Relaxed structures: KSbP2S7

One point defect at a time was put into KSbP2S7: P vacancy; S vacancy (site 1 of 4); Sb-on-S antisite (site 1 of 4). The perfect cell has 33 atoms. Its lattice was held, and the atoms relaxed.

KSbP2S7 (C2), relaxed in PBE (VASP):
{"group": "C2", "cell": {"a": 9.068, "b": 10.396, "c": 6.895, "beta": 102.82}, "sites": [["K", "2b", 0, 0.9505, 0.5], ["P", "4c", 0.1998, 0.8527, 0.0933], ["S", "2a", 0, 0.9711, 0], ["S", "4c", 0.1564, 0.6981, 0.2507], ["S", "4c", 0.1668, 0.4767, 0.7171], ["S", "4c", 0.2126, 0.3188, 0.1491], ["Sb", "2a", 0, 0.5043, 0]]}

A neutral P vacancy in KSbP2S7 (C2), 33-atom cell, spin-polarized, relaxed in PBE (VASP):
32
Lattice="-4.9538 -5.6785 6.7253 -7.8337 6.834 0 -0.0708 -7.9879 -6.7215" pbc="T T T"
S -0.556 -7.549 -6.462
S -3.553 -6.857 -5.055
K -6.593 -7.21 -3.368
K -8.299 -0.108 -3.3
S -4.736 -4.572 -1.964
S -5.307 2.086 -2.003
S -3.471 -11.343 -1.77
S -8.52 2.902 -1.684
S -4.907 -9.954 -1.452
S -7.834 -3.935 -1.345
S -3.272 -1.067 -0.986
S -9.289 -7.674 -0.842
S -10.202 -1.013 -0.7
P -6.876 2.241 -0.731
P -6.058 -4.603 -0.463
S -7.042 0.161 -0.16
S -6.168 -6.683 0.048
Sb -3.834 3.302 -0.002
Sb -2.97 -3.401 0.095
Sb -9.681 -3.5 0.338
P -8.163 -7.163 0.748
P -2.293 -0.265 0.683
P -8.962 -0.263 0.753
S -6.316 3.341 0.919
S -5.455 -3.564 1.176
S -9.612 1.277 1.847
S -7.737 -8.801 1.901
S -8.818 -5.656 1.937
S -8.395 -1.828 1.947
S -2.215 -1.868 2.026
K -5.624 -5.891 3.803
S -6.62 -2.622 4.669

A neutral S vacancy (site 1 of 4) in KSbP2S7 (C2), 33-atom cell, relaxed in PBE (VASP):
{"group": "C2", "cell": {"a": 18.108, "b": 10.396, "c": 10.1, "beta": 90.32}, "sites": [["K", "2a", 0, 0.1694, 0], ["K", "4c", 0.1841, 0.5955, 0.6527], ["P", "4c", 0.02, 0.8283, 0.3912], ["P", "4c", 0.132, 0.3188, 0.2989], ["P", "4c", 0.2252, 0.336, 0.9869], ["S", "4c", 0.017, 0.6812, 0.7157], ["S", "4c", 0.0249, 0.351, 0.2626], ["S", "4c", 0.0262, 0.9991, 0.6775], ["S", "4c", 0.1341, 0.8266, 0.3963], ["S", "4c", 0.1502, 0.1945, 0.4522], ["S", "4c", 0.156, 0.4861, 0.9624], ["S", "4c", 0.1669, 0.8638, 0.979], ["S", "4c", 0.1799, 0.2087, 0.1383], ["S", "4c", 0.1964, 0.478, 0.3379], ["S", "4c", 0.2144, 0.2167, 0.8221], ["Sb", "2b", 0, 0.1749, 0.5], ["Sb", "4c", 0.1467, 0.668, 0.1832]]}

A neutral Sb-on-S antisite (site 1 of 4) in KSbP2S7 (C2), 33-atom cell, spin-polarized, relaxed in PBE (VASP):
{"group": "C2", "cell": {"a": 18.108, "b": 10.396, "c": 10.1, "beta": 90.32}, "sites": [["K", "2a", 0, 0.1847, 0], ["K", "4c", 0.1761, 0.756, 0.6782], ["P", "4c", 0.0386, 0.8064, 0.3288], ["P", "4c", 0.1258, 0.3112, 0.3311], ["P", "4c", 0.1938, 0.3208, 0.9963], ["S", "4c", 0.0149, 0.337, 0.3086], ["S", "4c", 0.0282, 0.6965, 0.1591], ["S", "4c", 0.0287, 0.9629, 0.6971], ["S", "4c", 0.1272, 0.4762, 0.9799], ["S", "4c", 0.1486, 0.8431, 0.3598], ["S", "4c", 0.1487, 0.1833, 0.4782], ["S", "4c", 0.1642, 0.2006, 0.1644], ["S", "4c", 0.1721, 0.1983, 0.8466], ["S", "4c", 0.1863, 0.4723, 0.362], ["S", "4c", 0.1957, 0.8579, 0.985], ["Sb", "2b", 0, 0.1495, 0.5], ["Sb", "2b", 0, 0.6383, 0.5], ["Sb", "4c", 0.1711, 0.6635, 0.1623]]}
